Relaxed structures: In2GaAlSb4

One point defect at a time was put into In2GaAlSb4: In vacancy; Al-on-In antisite; Sb vacancy (next to 2 Al and 2 In). The perfect cell has 32 atoms. Its lattice was held, and the atoms relaxed.

In2GaAlSb4 (Pmm2), relaxed in PBE (VASP):
{"group": "Pmm2", "cell": {"a": 4.545, "b": 9.089, "c": 6.434}, "sites": [["Al", "1b", 0, 0.5, 0.0003], ["Ga", "1a", 0, 0, 0.9999], ["In", "2h", 0.5, 0.2499, 0.5], ["Sb", "1c", 0.5, 0, 0.2331], ["Sb", "1d", 0.5, 0.5, 0.2327], ["Sb", "2g", 0, 0.2498, 0.767]]}

A neutral In vacancy in In2GaAlSb4 (Pmm2), 32-atom cell, spin-polarized, relaxed in PBE (VASP):
31
Lattice="0 9.0894 6.4343 0 -9.0894 6.4343 9.0908 0 -6.4343" pbc="T T T"
In 6.82 -2.271 -3.218
In 7.078 2.27 -3.24
Sb 6.777 -4.564 -1.48
Sb 6.863 0.017 -1.481
Sb 6.859 4.526 -1.48
Ga 4.515 0.068 -0.019
Sb 4.526 -2.227 1.479
Sb 4.66 -6.821 1.572
Sb 0.42 2.269 1.552
Sb 4.125 2.269 1.552
Sb 8.976 2.268 1.572
In 6.816 -2.271 3.217
In 2.273 -2.014 3.239
In 6.558 2.27 3.195
In 2.273 6.555 3.238
Sb 2.273 -4.433 4.863
Sb 2.273 0.424 4.881
Sb 2.273 4.129 4.888
Sb 2.273 8.971 4.861
Sb 6.773 0.017 4.953
Ga 0.03 -9.021 6.416
Al 0.027 -4.602 6.411
Al 4.518 -4.602 6.411
Ga 0.066 0.028 6.455
Ga 4.48 0.028 6.455
Al 0.059 4.516 6.454
Al 4.486 4.516 6.454
Sb 0.017 -2.313 7.919
Sb 4.529 -2.313 7.919
Sb 0.019 6.862 7.913
In 2.273 2.269 9.651

A neutral Al-on-In antisite in In2GaAlSb4 (Pmm2), 32-atom cell, relaxed in PBE (VASP):
32
Lattice="0 9.0894 6.4343 0 -9.0894 6.4343 9.0908 0 -6.4343" pbc="T T T"
In 6.818 -2.27 -3.217
In 6.845 2.272 -3.218
Sb 6.833 -4.551 -1.486
Sb 2.273 -0.014 -1.502
Sb 6.803 0.007 -1.489
Sb 6.803 4.539 -1.486
Ga 0.02 0.01 0.028
Ga 4.526 0.01 0.028
Al 4.527 4.533 0.025
Sb 4.539 -2.286 1.489
Sb 9.077 2.272 1.501
Sb 0.1 2.271 1.577
Sb 4.446 2.271 1.577
In 2.273 -6.818 3.217
In 6.819 -2.27 3.217
In 2.273 -2.245 3.218
Al 2.273 2.27 3.217
In 6.791 2.272 3.217
In 2.273 6.791 3.216
Sb 2.273 -4.531 4.936
Sb 6.833 0.007 4.945
Sb 2.273 0.097 4.858
Sb 2.273 4.443 4.858
Ga 0.011 0.02 6.408
Ga 4.535 0.02 6.408
Al 0.011 4.526 6.406
Al 4.534 4.526 6.406
Al 0.019 -4.556 6.46
Sb 0.006 -2.256 7.922
Sb 4.539 -2.256 7.922
Sb 4.559 2.272 7.935
Sb 0.007 6.803 7.923

A neutral Sb vacancy (next to 2 Al and 2 In) in In2GaAlSb4 (Pmm2), 32-atom cell, relaxed in PBE (VASP):
{"group": "Fmm2", "cell": {"a": 18.179, "b": 18.182, "c": 12.869}, "sites": [["Al", "8c", 0, 0.1254, 0.6251], ["Al", "8c", 0, 0.1494, 0.1061], ["Ga", "16e", 0.2474, 0.121, 0.63], ["In", "8d", 0.0886, 0, 0.3561], ["In", "8d", 0.1277, 0, 0.8718], ["In", "16e", 0.1285, 0.2458, 0.3809], ["Sb", "4a", 0, 0, 0.7412], ["Sb", "8b", 0.25, 0.25, 0.2405], ["Sb", "8c", 0, 0.2463, 0.7512], ["Sb", "8d", 0.2376, 0, 0.252], ["Sb", "16e", 0.1239, 0.1178, 0.5075], ["Sb", "16e", 0.1282, 0.1241, 0.0096]]}
